Crystal record: Hf2Ti3CN4 (C2/m)

The starting structure is that of TiN (Fm-3m), with 1/5 of the N replaced by C and 2/5 of the Ti replaced by Hf in one ordered arrangement.

Method
VASP relaxed the cell in LDA, with PBE PAW potentials (C, N, Ti_sv, Hf_pv), a 520 eV cutoff, Gaussian smearing of 0.1 eV. A copy was also relaxed with the machine-learned potential PET-OMat-S.

Computing times, on virtual CPUs of a shared server
Method | k-points | One run
LDA (VASP) | 9×9×7 | 4.8 min on 2 CPUs
PET-OMat-S | n/a | under 1 s on 1 CPU
One run is the wall time to compute the 10-atom cell from scratch, at fixed geometry with those k-points, plus any analysis of its bands, orbitals and charges, which differs between methods.

The formation energy's elemental references include diamond-cubic C. The density of states is a broadened average over interpolated bands, and can be 20% or more from the value at the Fermi level itself. The k-mesh alone can make changes of about 3% in the density of states, so its trend here is hardly resolved.

Structure
Monoclinic, C2/m (No. 12), with a = 9.667 Å, b = 4.322 Å, c = 6.832 Å, β = 134.7°
C 2c (0, 0, 1/2)
N 4i (0.198, 0, 0.102), 4i (0.604, 0, 0.310)
Ti 4i (0.102, 0, 0.310), 2d (0, 1/2, 1/2)
Hf 4i (0.699, 0, 0.101)

Properties
Method | Formation energy (eV/atom) | Volume per atom (Å³) | Bulk modulus (GPa) | Density of states at E_F (states/eV per atom)
LDA | −1.945 | 10.15 | n/a | 0.36
PET-OMat-S | −1.625 | 10.70 | 250 | n/a

It has no band gap in LDA, and the states at the Fermi level are mainly Ti d.

Stability
At 0 K, PET-OMat-S finds no imaginary vibration in a supercell of 80 atoms.